Relaxed structures: Sn6Sb2TeSe3

One point defect at a time was put into Sn6Sb2TeSe3: Sn vacancy (next to 3 Sb and 3 Se); Sb interstitial. The perfect cell has 36 atoms. Its lattice was held, and the atoms relaxed.

Sn6Sb2TeSe3 (P-1), relaxed in r2SCAN:
{"group": "P-1", "cell": {"a": 4.309, "b": 8.61, "c": 9.66, "alpha": 102.54, "beta": 102.89, "gamma": 90.0}, "sites": [["Sb", "2i", 0.3346, 0.6669, 0.6688], ["Se", "1c", 0, 0.5, 0], ["Se", "2i", 0.3316, 0.163, 0.6626], ["Sn", "2i", 0.1691, 0.5824, 0.339], ["Sn", "2i", 0.1727, 0.0838, 0.3441], ["Sn", "2i", 0.4997, 0.2625, 0.9995], ["Te", "1a", 0, 0, 0]]}

Sn6Sb2TeSe3 (P-1), relaxed in PBEsol:
{"group": "P-1", "cell": {"a": 4.268, "b": 8.522, "c": 9.539, "alpha": 102.56, "beta": 102.93, "gamma": 90.0}, "sites": [["Sb", "2i", 0.3338, 0.6673, 0.668], ["Se", "1c", 0, 0.5, 0], ["Se", "2i", 0.333, 0.1657, 0.6663], ["Sn", "2i", 0.1679, 0.5845, 0.3357], ["Sn", "2i", 0.1716, 0.0827, 0.3436], ["Sn", "2i", 0.4991, 0.2621, 0.998], ["Te", "1a", 0, 0, 0]]}

A neutral Sn vacancy (next to 3 Sb and 3 Se) in Sn6Sb2TeSe3 (P-1), 36-atom cell, relaxed in r2SCAN (doubtful: the cells may differ in a second way, such as a distortion that only some of them made, so their differences needn't come from the stated change):
35
Lattice="1.9511 4.3087 -8.3864 -9.4169 -2.1544 -0.0375 -1.9511 8.6175 8.3864" pbc="T T T"
Sn 1.302 6.429 -6.216
Sb -5.05 4.253 -5.582
Sn -2.147 4.255 -4.729
Se 0.686 4.276 -4.519
Sn -5.324 6.5 -3.289
Sb -2.461 2.12 -2.779
Sb -2.362 6.462 -2.836
Sn 0.429 2.147 -2.226
Sn -8.787 4.296 -2.234
Se -5.804 -0.234 -1.357
Se -5.79 8.624 -1.361
Se -5.826 4.702 -1.243
Sn -3.155 -0.037 -0.656
Sn -3.135 4.309 -0.632
Sn -3.069 8.636 -0.617
Te -9.294 2.148 -0.184
Te -9.273 6.447 -0.198
Sn -6.395 10.839 0.745
Sn -6.463 2.028 0.869
Sn -6.371 6.528 0.871
Se -3.453 2.162 1.266
Se -3.495 6.514 1.287
Se -3.422 10.701 1.321
Sn -0.55 6.476 2.197
Sn -0.586 10.769 2.17
Sb -6.944 4.3 2.67
Sb -6.929 8.69 2.795
Sn -3.988 4.281 3.555
Sn -4.06 8.643 3.585
Se -1.102 4.318 3.95
Se -1.017 8.605 3.977
Sn -7.322 6.498 4.973
Sb -4.349 6.444 5.536
Sn -10.829 4.308 6.121
Te -11.223 6.457 8.23

A neutral Sn vacancy (next to 3 Sb and 3 Se) in Sn6Sb2TeSe3 (P-1), 36-atom cell, relaxed in PBEsol:
35
Lattice="1.9302 4.2679 -8.3003 -9.2968 -2.134 -0.0325 -1.9302 8.5358 8.3003" pbc="T T T"
Sn 1.422 6.364 -6.126
Sb -4.965 4.051 -5.371
Sn -1.933 4.26 -4.866
Se 0.847 4.208 -4.29
Sn -5.314 6.363 -3.382
Sb -2.624 2.126 -2.856
Sb -2.379 6.377 -2.782
Sn 0.313 2.126 -2.239
Sn -8.666 4.248 -2.196
Se -5.848 -0.143 -1.386
Se -5.828 8.589 -1.395
Se -5.864 4.674 -1.185
Sn -3.088 0.003 -0.751
Sn -3.094 4.244 -0.705
Sn -2.996 8.554 -0.701
Te -9.265 2.114 -0.093
Te -9.253 6.384 -0.103
Sn -6.265 10.716 0.59
Sn -6.361 1.889 0.925
Sn -6.277 6.565 0.856
Se -3.453 2.079 1.306
Se -3.427 6.451 1.33
Se -3.385 10.663 1.323
Sn -9.793 8.548 2.123
Sn -0.503 6.389 2.152
Sb -6.826 4.279 2.674
Sb -6.838 8.744 2.886
Sn -3.884 4.233 3.449
Sn -3.89 8.536 3.414
Se -0.974 4.259 4.076
Se -0.96 8.533 4.078
Sn -7.272 6.449 4.83
Sb -4.343 6.391 5.479
Sn -10.676 4.265 6.052
Te -11.191 6.393 8.227

A neutral Sb interstitial in Sn6Sb2TeSe3 (P-1), 36-atom cell, relaxed in r2SCAN:
37
Lattice="1.9511 4.3087 -8.3864 -9.4169 -2.1544 -0.0375 -1.9511 8.6175 8.3864" pbc="T T T"
Sb -0.521 3.766 -6.596
Sn 1.362 6.613 -6.091
Sb -4.994 4.359 -5.694
Sn -2.439 4.336 -4.568
Se -8.298 6.535 -4.175
Se -8.159 2.4 -4.022
Sn -5.442 2.23 -3.443
Sn -5.457 6.497 -3.444
Sb -2.285 6.552 -2.862
Sb -2.316 2.171 -2.705
Sn -8.809 0.071 -2.19
Sn -8.79 4.331 -2.154
Sn -8.871 8.625 -2.059
Se -5.87 0.161 -1.417
Se -5.859 8.566 -1.419
Se -5.795 4.435 -1.334
Sn -3.238 -0.002 -0.988
Sn -3.042 4.431 -0.646
Sn -3.137 8.441 -0.649
Te -9.277 -2.018 -0.127
Te -9.284 2.212 -0.028
Te -9.383 6.548 0.065
Sn -6.298 2.235 0.696
Sn -6.337 6.458 0.771
Sn -6.442 10.743 0.753
Se -3.392 2.548 1.381
Se -3.405 6.442 1.39
Se -3.712 10.086 1.51
Sn -9.897 4.255 2.238
Sn -9.62 8.366 2.356
Sb -6.901 4.341 2.815
Sb -6.811 8.673 2.883
Sn -4.018 4.354 3.423
Sn -3.875 8.511 3.793
Se -10.358 6.452 4.163
Sn -7.332 6.371 4.947
Sb -4.385 6.337 5.792

A neutral Sb interstitial in Sn6Sb2TeSe3 (P-1), 36-atom cell, relaxed in PBEsol:
37
Lattice="1.9302 4.2679 -8.3003 -9.2968 -2.134 -0.0325 -1.9302 8.5358 8.3003" pbc="T T T"
Sb -0.511 3.878 -6.478
Sn 1.329 6.544 -6.064
Sb -4.988 4.305 -5.637
Sn -2.453 4.328 -4.475
Se -8.248 6.453 -4.105
Se -8.087 2.26 -3.97
Sn -5.349 2.202 -3.415
Sn -5.374 6.439 -3.427
Sb -2.275 6.539 -2.776
Sb -2.295 2.139 -2.653
Sn -8.664 0.06 -2.178
Sn -8.638 4.294 -2.144
Sn -8.704 8.544 -2.082
Se -5.822 0.088 -1.387
Se -5.825 8.514 -1.381
Se -5.766 4.356 -1.335
Sn -3.164 -0.046 -0.97
Sn -2.978 4.388 -0.677
Sn -3.095 8.392 -0.571
Te -9.178 -2.039 -0.091
Te -9.221 2.178 0
Te -9.281 6.442 0.046
Sn -6.221 2.224 0.664
Sn -6.249 6.415 0.731
Sn -6.311 10.651 0.688
Se -3.404 2.483 1.326
Se -3.358 6.387 1.442
Se -3.642 10.057 1.547
Sn -9.764 4.249 2.204
Sn -9.485 8.366 2.287
Sb -6.813 4.293 2.786
Sb -6.679 8.584 2.848
Sn -3.923 4.317 3.372
Sn -3.778 8.376 3.739
Se -10.191 6.411 4.165
Sn -7.241 6.36 4.884
Sb -4.318 6.222 5.735
